Relaxed structures: Ca2Cu

A uniaxial stress strained Ca2Cu along [100]. Positive strain is tensile. The atoms and the rest of the lattice relaxed, so that the only stress is the imposed one.

Ca2Cu (Pnma), relaxed in PBEsol (Quantum ESPRESSO) (doubtful):
{"group": "Pnma", "cell": {"a": 5.942, "b": 4.107, "c": 14.257}, "sites": [["Ca", "4c", 0.1313, 0.75, 0.8353], ["Ca", "4c", 0.1329, 0.25, 0.5912], ["Cu", "4c", 0.1082, 0.25, 0.9843]]}

Ca2Cu (Pnma), relaxed in PBE+D3(BJ) (CP2K):
{"group": "Pnma", "cell": {"a": 5.994, "b": 4.161, "c": 14.294}, "sites": [["Ca", "4c", 0.1308, 0.75, 0.8328], ["Ca", "4c", 0.131, 0.25, 0.5935], ["Cu", "4c", 0.1117, 0.25, 0.983]]}

Ca2Cu (Pnma), +1.2% uniaxial strain along [100], relaxed in PBEsol (Quantum ESPRESSO) (doubtful):
{"group": "Pnma", "cell": {"a": 6.018, "b": 4.093, "c": 14.198}, "sites": [["Ca", "4c", 0.1333, 0.75, 0.8353], ["Ca", "4c", 0.1351, 0.25, 0.5912], ["Cu", "4c", 0.1074, 0.25, 0.9845]]}

Ca2Cu (Pnma), +1.2% uniaxial strain along [100], relaxed in PBE+D3(BJ) (CP2K):
{"group": "Pnma", "cell": {"a": 6.067, "b": 4.152, "c": 14.232}, "sites": [["Ca", "4c", 0.1329, 0.25, 0.5936], ["Ca", "4c", 0.1331, 0.75, 0.833], ["Cu", "4c", 0.1114, 0.25, 0.9843]]}

Ca2Cu (Pnma), +2.4% uniaxial strain along [100], relaxed in PBEsol (Quantum ESPRESSO) (doubtful):
{"group": "Pnma", "cell": {"a": 6.089, "b": 4.087, "c": 14.189}, "sites": [["Ca", "4c", 0.1352, 0.75, 0.8356], ["Ca", "4c", 0.1376, 0.25, 0.591], ["Cu", "4c", 0.1066, 0.25, 0.9847]]}

Ca2Cu (Pnma), +2.4% uniaxial strain along [100], relaxed in PBE+D3(BJ) (CP2K):
{"group": "Pnma", "cell": {"a": 6.139, "b": 4.142, "c": 14.188}, "sites": [["Ca", "4c", 0.1349, 0.25, 0.5938], ["Ca", "4c", 0.1357, 0.75, 0.8332], ["Cu", "4c", 0.1104, 0.25, 0.986]]}

Ca2Cu (Pnma), +3.6% uniaxial strain along [100], relaxed in PBEsol (Quantum ESPRESSO) (doubtful):
{"group": "Pnma", "cell": {"a": 6.16, "b": 4.065, "c": 14.101}, "sites": [["Ca", "4c", 0.1376, 0.75, 0.8354], ["Ca", "4c", 0.14, 0.25, 0.5911], ["Cu", "4c", 0.1062, 0.25, 0.9849]]}

Ca2Cu (Pnma), +3.6% uniaxial strain along [100], relaxed in PBE+D3(BJ) (CP2K):
{"group": "Pnma", "cell": {"a": 6.211, "b": 4.131, "c": 14.148}, "sites": [["Ca", "4c", 0.1372, 0.25, 0.5936], ["Ca", "4c", 0.1378, 0.75, 0.8332], ["Cu", "4c", 0.1086, 0.25, 0.986]]}

Ca2Cu (Pnma), +3.6% uniaxial strain along [100], other dimensions held, relaxed in PBEsol (Quantum ESPRESSO) (doubtful):
{"group": "Pnma", "cell": {"a": 6.16, "b": 4.109, "c": 14.266}, "sites": [["Ca", "4c", 0.1371, 0.75, 0.8365], ["Ca", "4c", 0.1407, 0.25, 0.5903], ["Cu", "4c", 0.1048, 0.25, 0.985]]}

Ca2Cu (Pnma), +3.6% uniaxial strain along [100], other dimensions held, relaxed in PBE+D3(BJ) (CP2K):
{"group": "Pnma", "cell": {"a": 6.211, "b": 4.161, "c": 14.291}, "sites": [["Ca", "4c", 0.1362, 0.75, 0.8335], ["Ca", "4c", 0.1375, 0.25, 0.5926], ["Cu", "4c", 0.1071, 0.25, 0.9836]]}
